Relaxed structures: CsAgBr2

In CsAgBr2, one Br atom in 16 (4-fold site) was replaced by S or Te. All runs used one cell of 32 atoms, in which the atoms and the lattice relaxed.

CsAgBr2 (P21/m), relaxed in PBEsol (VASP):
{"group": "P2_1/m", "cell": {"a": 4.585, "b": 5.769, "c": 10.108, "beta": 103.1}, "sites": [["Ag", "2e", 0.2, 0.75, 0.3999], ["Br", "2e", 0.068, 0.75, 0.1357], ["Br", "2e", 0.2281, 0.25, 0.4561], ["Cs", "2e", 0.4123, 0.75, 0.8249]]}

S substituting for Br (4-fold site) in CsAgBr2 (P21/m), 1 in 16, spin-polarized, relaxed in PBEsol (VASP):
32
Lattice="-9.1603 -0.0379 5.7338 -9.157 0.0203 -5.7287 -2.3008 -9.8311 5.7802" pbc="T T T"
Br -9.175 -1.354 -4.288
Cs -6.876 -1.681 -1.464
Ag -11.411 -5.837 -1.387
Br -9.009 -4.603 -1.395
Cs -11.41 -1.809 -1.443
Ag -4.59 -3.864 0.889
Br -16.062 -5.386 1.403
Br -11.421 -5.39 1.404
Ag -9.13 -4.001 1.449
Br -9.154 -1.391 1.417
Br -13.745 -1.33 1.382
Cs -13.743 -8.146 1.459
Cs -9.125 -8.075 1.482
Br -4.594 -1.33 1.494
Br -6.769 -5.295 1.593
Ag -13.745 -3.972 1.61
S -13.741 -4.289 4.141
Ag -15.485 -5.913 4.32
Ag -11.982 -5.903 4.326
Ag -6.917 -5.853 4.343
Br -9.321 -4.627 4.343
Cs -6.934 -1.832 4.293
Cs -11.446 -1.728 4.27
Br -6.877 -8.487 4.35
Br -16.042 -8.421 4.365
Br -11.437 -8.42 4.371
Br -4.585 -4.465 4.532
Cs -13.746 -8.196 7.247
Cs -9.193 -8.1 7.238
Ag -9.206 -4.024 7.192
Br -11.565 -5.327 7.322
Br -11.452 -8.532 10.08

Te substituting for Br (4-fold site) in CsAgBr2 (P21/m), 1 in 16, spin-polarized, relaxed in PBEsol (VASP):
32
Lattice="-9.273 0.0153 5.7331 -9.2735 0.0145 -5.7339 -2.3021 -9.8843 5.7327" pbc="T T T"
Br -9.28 -1.352 -4.287
Ag -11.571 -5.88 -1.424
Br -9.17 -4.572 -1.424
Cs -11.551 -1.778 -1.423
Cs -6.983 -1.636 -1.422
Br -16.23 -5.309 1.313
Br -11.602 -5.322 1.313
Cs -9.279 -8.107 1.431
Ag -9.279 -3.957 1.443
Ag -4.639 -3.949 1.356
Br -9.28 -1.351 1.441
Br -13.907 -1.313 1.404
Cs -13.924 -8.095 1.51
Ag -13.916 -3.935 1.529
Br -4.633 -1.326 1.484
Br -6.957 -5.324 1.57
Br -16.351 -8.566 4.31
Br -11.493 -8.57 4.31
Br -6.929 -8.511 4.31
Ag -16.109 -5.982 4.309
Ag -11.713 -5.981 4.309
Ag -6.994 -5.888 4.308
Br -9.384 -4.563 4.309
Te -13.91 -4.49 4.308
Br -4.644 -4.41 4.308
Cs -7.009 -1.762 4.313
Cs -11.556 -1.598 4.309
Cs -13.924 -8.096 7.111
Cs -9.279 -8.109 7.188
Ag -9.278 -3.957 7.177
Br -11.601 -5.322 7.306
Br -11.628 -8.505 10.043
